Orthorhombic In2CuMnS4 from first principles

In2CuMnS4 was derived from In2CuMnS4 (I-42m) by rearranging the Mn and Cu atoms into a pattern of space group Amm2.

How was it computed?
We optimised the atoms and lattice with plane-wave PBEsol in VASP, keeping the symmetry. We then ran the hybrid HSE06 (VASP) on the result. For comparison we relaxed it with the machine-learned potential MACE-MPA-0 and r2SCAN (GPAW).

Computing times, on virtual CPUs of a shared Intel Xeon server
Method | k-points | One run
PBEsol (VASP) | 9×6×6 | not given
TASK (VASP) | 9×6×6 | not given
r2SCAN (GPAW) | 9×6×6 | 7.8 min on 8 CPUs
HSEsol (VASP) | 5×3×3 | not given
HSE06 (VASP) | 8×6×6 | not given
MACE-MPA-0 | n/a | under 1 s on 1 CPU
PBEsol+DMFT (w2dynamics) | 8×6×6 | not given
One run is the wall time to compute the 8-atom cell from scratch, at fixed geometry with those k-points, plus any analysis of its bands, orbitals and charges, which differs between methods. HSE06 (VASP) takes its exact exchange from every second k-point along each axis. DMFT's k-points and times are for primitive cells, which can have fewer atoms, and one run covers its bands and all the iterations of its loop.

The formation energy's elemental references include antiferromagnetic fcc Mn and the S8 molecule. HSE06 tends to make a metal's bands too wide and its moments too large, so a GGA is often nearer to measurement. The density of states is a broadened average over interpolated bands, and can be 20% or more from the value at the Fermi level itself. The spins were started parallel, and another order may lie lower.

Where are the atoms?
The crystal is orthorhombic (Amm2). Its primitive cell in POSCAR format:
In2CuMnS4
1.0
-2.8085 -2.8085 0
-2.7959 2.7959 -5.5589
2.7959 -2.7959 -5.5589
S Mn Cu In
4 1 1 2
Direct
0 0.6514 0.1309
0 0.1369 0.6454
0.5 0.6085 0.6026
0.5 0.1136 0.1077
0 0.496 0.4901
0 0.0106 0.0047
0.5 0.5034 0.9974
0.5 0.0034 0.4975

What does the calculation predict?
Formation energy (eV/atom): PBEsol gives −0.425, MACE-MPA-0 gives −0.474, r2SCAN gives −0.656
Spin moment per atom (μB): PBEsol gives 0.52, HSE06 gives 0.53, r2SCAN gives 0.55
Volume per atom (Å³): PBEsol gives 21.83, MACE-MPA-0 gives 23.13, r2SCAN gives 22.89
Bulk modulus (GPa): MACE-MPA-0 gives 51
Density of states at E_F (states/eV per atom): PBEsol gives 0.35, HSE06 gives 0.24, r2SCAN gives 0.38

It has no band gap in PBEsol. It has none in HSE06 either. Dynamical mean-field theory (PBEsol+DMFT in w2dynamics; U = 6 eV and J = 0.76 eV on Mn d; a static U of 3 eV on S p) describes the paramagnet at 600 K. Such results depend on U and J, and some true Mott insulators stay metals. The paramagnet is a metal whose carriers scatter strongly off the large moments of Mn, so no mass enhancement is given. It has unscreened d moments of up to 3.9 μB.

What is known of its stability?
At 0 K, MACE-MPA-0 finds no imaginary vibration in a supercell of 16 atoms.